Relaxed structures: BaSrHfZrO6

In BaSrHfZrO6, every Zr atom was replaced by Ti or Sn. Each began in the structure of BaSrHfZrO6, and the atoms and the lattice relaxed within its symmetry.

BaSrHfTiO6 (P4/nmm), unstable to distortion according to a learned potential, relaxed in PBEsol:
{"group": "P4/nmm", "origin": 2, "cell": {"a": 5.729, "c": 8.032}, "sites": [["Ba", "2c", 0.25, 0.25, 0.2576], ["Hf", "2a", 0.25, 0.75, 0], ["O", "4d", 0, 0, 0], ["O", "4e", 0, 0, 0.5], ["O", "4f", 0.25, 0.75, 0.2606], ["Sr", "2c", 0.25, 0.25, 0.7337], ["Ti", "2b", 0.25, 0.75, 0.5]]}

BaSrHfTiO6 (P4/nmm), held on the lattice of BaSrHfZrO6, relaxed in PBEsol:
{"group": "P4/nmm", "origin": 2, "cell": {"a": 5.861, "c": 8.289}, "sites": [["Ba", "2c", 0.25, 0.25, 0.2576], ["Hf", "2a", 0.25, 0.75, 0], ["O", "4d", 0, 0, 0], ["O", "4e", 0, 0, 0.5], ["O", "4f", 0.25, 0.75, 0.2616], ["Sr", "2c", 0.25, 0.25, 0.7283], ["Ti", "2b", 0.25, 0.75, 0.5]]}
